Computed properties of Fe5CoGa2 (Pbam)

The starting structure is a calculated one from the Alexandria database (agm005949084).

PBEsol: plane-wave DFT (VASP), gave the structure
GAM: plane-wave DFT (VASP), at the PBEsol geometry

Computing times, on virtual CPUs of a shared Intel Xeon server
Method | k-points | One run
PBEsol (VASP) | 6×3×8 | not given
GAM (VASP) | 6×3×8 | not given
PBEsol+DMFT (w2dynamics) | 10×8×4 | 19 min on 16 CPUs
One run is the wall time to compute the 16-atom cell from scratch, at fixed geometry with those k-points, plus any analysis of its bands, orbitals and charges, which differs between methods. DMFT's k-points and times are for primitive cells, which can have fewer atoms, and one run covers its bands and all the iterations of its loop.

GAM is a nonseparable gradient functional of the Minnesota family, made for molecules, including those with transition metals. The density of states is a broadened average over interpolated bands, and can be 20% or more from the value at the Fermi level itself. The spins were started parallel, and another order may lie lower.

data_Fe5CoGa2
_symmetry_space_group_name_H-M 'Pbam'
_symmetry_Int_Tables_number 55
_cell_length_a 5.094
_cell_length_b 10.186
_cell_length_c 3.572
_cell_angle_alpha 90
_cell_angle_beta 90
_cell_angle_gamma 90
loop_
_atom_site_label
_atom_site_fract_x
_atom_site_fract_y
_atom_site_fract_z
Fe1 0 0 0
Fe2 0.0152 0.2522 0
Fe3 0.2615 0.3741 0.5
Co1 0 0.5 0
Ga1 0.2614 0.1234 0.5

Method | Formation energy (eV/atom) | Spin moment per atom (μB) | Volume per atom (Å³) | Density of states within 0.4 eV of E_F (states/eV per atom)
PBEsol | −0.137 | 1.63 | 11.58 | 0.75
GAM | n/a | 1.77 | n/a | 0.68

It has no band gap in PBEsol, and the states at the Fermi level are mainly Fe d and Co d. The machine-learned potential MACE-MPA-0 has no result, as it relaxes the parent to another structure. Dynamical mean-field theory (PBEsol+DMFT in w2dynamics; U = 7.3 eV and J = 0.88 eV on Co d; U = 6.6 eV and J = 0.82 eV on Fe d) describes the paramagnet at 600 K. Such results depend on U and J. The paramagnet is a bad metal, in which d electrons of Fe scatter too strongly to form quasiparticles, so it has no mass enhancement. It has unscreened d moments of up to 1.8 μB.